Relaxed structures: KInBiH

In KInBiH, every In atom was replaced by Al, Ga or Tl. Each began in the structure of KInBiH, and the atoms and the lattice relaxed within its symmetry.

KInBiH (P3m1), relaxed in r2SCAN (VASP):
{"group": "P3m1", "cell": {"a": 4.7, "c": 6.119}, "sites": [["Bi", "1c", "2/3", "1/3", 0.5934], ["H", "1b", "1/3", "2/3", 0.1179], ["In", "1b", "1/3", "2/3", 0.4168], ["K", "1a", 0, 0, 0.0073]]}

KInBiH (P3m1), relaxed in PBEsol (GPAW):
{"group": "P3m1", "cell": {"a": 4.66, "c": 6.001}, "sites": [["Bi", "1c", "2/3", "1/3", 0.5967], ["H", "1b", "1/3", "2/3", 0.1115], ["In", "1b", "1/3", "2/3", 0.4162], ["K", "1a", 0, 0, 0.011]]}

KInBiH (P3m1), relaxed in vdW-DF2 (VASP):
{"group": "P3m1", "cell": {"a": 4.862, "c": 6.313}, "sites": [["Bi", "1c", "2/3", "1/3", 0.5962], ["H", "1b", "1/3", "2/3", 0.116], ["In", "1b", "1/3", "2/3", 0.4165], ["K", "1a", 0, 0, 0.0068]]}

KInBiH (P3m1), relaxed in r2SCAN+D3(BJ) (GPAW):
{"group": "P3m1", "cell": {"a": 4.677, "c": 5.968}, "sites": [["Bi", "1c", "2/3", "1/3", 0.5972], ["H", "1b", "1/3", "2/3", 0.1115], ["In", "1b", "1/3", "2/3", 0.4167], ["K", "1a", 0, 0, 0.01]]}

KInBiH (P3m1), relaxed in r2SCAN50 (VASP):
{"group": "P3m1", "cell": {"a": 4.623, "c": 6.17}, "sites": [["Bi", "1c", "2/3", "1/3", 0.5896], ["H", "1b", "1/3", "2/3", 0.1254], ["In", "1b", "1/3", "2/3", 0.4184], ["K", "1a", 0, 0, 0.0021]]}

KInBiH (P3m1), relaxed in HSE06 (VASP):
{"group": "P3m1", "cell": {"a": 4.687, "c": 6.265}, "sites": [["Bi", "1c", "2/3", "1/3", 0.5896], ["H", "1b", "1/3", "2/3", 0.1248], ["In", "1b", "1/3", "2/3", 0.4172], ["K", "1a", 0, 0, 0.0038]]}

KInBiH (P3m1), relaxed in LDA (SIESTA):
{"group": "P3m1", "cell": {"a": 4.625, "c": 5.766}, "sites": [["Bi", "1c", "2/3", "1/3", 0.6053], ["H", "1b", "1/3", "2/3", 0.0989], ["In", "1b", "1/3", "2/3", 0.416], ["K", "1a", 0, 0, 0.0152]]}

KAlBiH (P3m1), relaxed in PBEsol (GPAW):
{"group": "P3m1", "cell": {"a": 4.461, "c": 5.987}, "sites": [["Al", "1b", "1/3", "2/3", 0.4138], ["Bi", "1c", "2/3", "1/3", 0.5767], ["H", "1b", "1/3", "2/3", 0.1346], ["K", "1a", 0, 0, 0.0103]]}

KAlBiH (P3m1), relaxed in r2SCAN+D3(BJ) (GPAW):
{"group": "P3m1", "cell": {"a": 4.464, "c": 5.943}, "sites": [["Al", "1b", "1/3", "2/3", 0.4141], ["Bi", "1c", "2/3", "1/3", 0.5764], ["H", "1b", "1/3", "2/3", 0.1366], ["K", "1a", 0, 0, 0.0082]]}

KAlBiH (P3m1), relaxed in r2SCAN50 (VASP):
{"group": "P3m1", "cell": {"a": 4.423, "c": 6.06}, "sites": [["Al", "1b", "1/3", "2/3", 0.4155], ["Bi", "1c", "2/3", "1/3", 0.5704], ["H", "1b", "1/3", "2/3", 0.1453], ["K", "1a", 0, 0, 0.0043]]}

KGaBiH (P3m1), relaxed in PBEsol (GPAW):
{"group": "P3m1", "cell": {"a": 4.44, "c": 5.951}, "sites": [["Bi", "1c", "2/3", "1/3", 0.5766], ["Ga", "1b", "1/3", "2/3", 0.4096], ["H", "1b", "1/3", "2/3", 0.1265], ["K", "1a", 0, 0, 0.0226]]}

KGaBiH (P3m1), relaxed in r2SCAN+D3(BJ) (GPAW):
{"group": "P3m1", "cell": {"a": 4.44, "c": 5.895}, "sites": [["Bi", "1c", "2/3", "1/3", 0.577], ["Ga", "1b", "1/3", "2/3", 0.4095], ["H", "1b", "1/3", "2/3", 0.1279], ["K", "1a", 0, 0, 0.021]]}

KGaBiH (P3m1), relaxed in r2SCAN50 (VASP):
{"group": "P3m1", "cell": {"a": 4.403, "c": 6.058}, "sites": [["Bi", "1c", "2/3", "1/3", 0.5701], ["Ga", "1b", "1/3", "2/3", 0.4099], ["H", "1b", "1/3", "2/3", 0.142], ["K", "1a", 0, 0, 0.0134]]}

KGaBiH (P3m1), relaxed in HSE06 (VASP):
{"group": "P3m1", "cell": {"a": 4.461, "c": 6.135}, "sites": [["Bi", "1c", "2/3", "1/3", 0.5705], ["Ga", "1b", "1/3", "2/3", 0.4083], ["H", "1b", "1/3", "2/3", 0.1405], ["K", "1a", 0, 0, 0.0161]]}

KTlBiH (P3m1), relaxed in PBEsol (GPAW):
{"group": "P3m1", "cell": {"a": 4.736, "c": 5.947}, "sites": [["Bi", "1c", "2/3", "1/3", 0.6006], ["H", "1b", "1/3", "2/3", 0.0995], ["K", "1a", 0, 0, 0.02], ["Tl", "1b", "1/3", "2/3", 0.4154]]}

KTlBiH (P3m1), relaxed in vdW-DF2 (VASP):
{"group": "P3m1", "cell": {"a": 4.959, "c": 6.339}, "sites": [["Bi", "1c", "2/3", "1/3", 0.6001], ["H", "1b", "1/3", "2/3", 0.1014], ["K", "1a", 0, 0, 0.017], ["Tl", "1b", "1/3", "2/3", 0.4168]]}

KTlBiH (P3m1), relaxed in r2SCAN+D3(BJ) (GPAW):
{"group": "P3m1", "cell": {"a": 4.755, "c": 5.897}, "sites": [["Bi", "1c", "2/3", "1/3", 0.6018], ["H", "1b", "1/3", "2/3", 0.0979], ["K", "1a", 0, 0, 0.0202], ["Tl", "1b", "1/3", "2/3", 0.4156]]}

KTlBiH (P3m1), relaxed in r2SCAN50 (VASP):
{"group": "P3m1", "cell": {"a": 4.67, "c": 6.169}, "sites": [["Bi", "1c", "2/3", "1/3", 0.5918], ["H", "1b", "1/3", "2/3", 0.1164], ["K", "1a", 0, 0, 0.0119], ["Tl", "1b", "1/3", "2/3", 0.4153]]}

KTlBiH (P3m1), relaxed in HSE06 (VASP):
{"group": "P3m1", "cell": {"a": 4.755, "c": 6.257}, "sites": [["Bi", "1c", "2/3", "1/3", 0.5916], ["H", "1b", "1/3", "2/3", 0.1146], ["K", "1a", 0, 0, 0.0136], ["Tl", "1b", "1/3", "2/3", 0.4156]]}

KTlBiH (P3m1), relaxed in LDA (SIESTA):
{"group": "P3m1", "cell": {"a": 4.707, "c": 5.658}, "sites": [["Bi", "1c", "2/3", "1/3", 0.6124], ["H", "1b", "1/3", "2/3", 0.0826], ["K", "1a", 0, 0, 0.0254], ["Tl", "1b", "1/3", "2/3", 0.415]]}

KTlBiH (P3m1), held on the lattice of KInBiH, relaxed in r2SCAN (VASP):
{"group": "P3m1", "cell": {"a": 4.7, "c": 6.121}, "sites": [["Bi", "1c", "2/3", "1/3", 0.5988], ["H", "1b", "1/3", "2/3", 0.1063], ["K", "1a", 0, 0, 0.0167], ["Tl", "1b", "1/3", "2/3", 0.4136]]}

KTlBiH (P3m1), held on the lattice of KInBiH, relaxed in PBEsol (GPAW):
{"group": "P3m1", "cell": {"a": 4.66, "c": 6.002}, "sites": [["Bi", "1c", "2/3", "1/3", 0.6022], ["H", "1b", "1/3", "2/3", 0.1011], ["K", "1a", 0, 0, 0.0188], ["Tl", "1b", "1/3", "2/3", 0.4133]]}

KTlBiH (P3m1), held on the lattice of KInBiH, relaxed in r2SCAN+D3(BJ) (GPAW):
{"group": "P3m1", "cell": {"a": 4.677, "c": 5.968}, "sites": [["Bi", "1c", "2/3", "1/3", 0.603], ["H", "1b", "1/3", "2/3", 0.1001], ["K", "1a", 0, 0, 0.0189], ["Tl", "1b", "1/3", "2/3", 0.4135]]}

KTlBiH (P3m1), held on the lattice of KInBiH, relaxed in r2SCAN50 (VASP):
{"group": "P3m1", "cell": {"a": 4.622, "c": 6.18}, "sites": [["Bi", "1c", "2/3", "1/3", 0.5934], ["H", "1b", "1/3", "2/3", 0.1166], ["K", "1a", 0, 0, 0.0111], ["Tl", "1b", "1/3", "2/3", 0.4143]]}

KTlBiH (P3m1), held on the lattice of KInBiH, relaxed in HSE06 (VASP):
{"group": "P3m1", "cell": {"a": 4.687, "c": 6.268}, "sites": [["Bi", "1c", "2/3", "1/3", 0.5941], ["H", "1b", "1/3", "2/3", 0.1146], ["K", "1a", 0, 0, 0.0124], ["Tl", "1b", "1/3", "2/3", 0.4143]]}
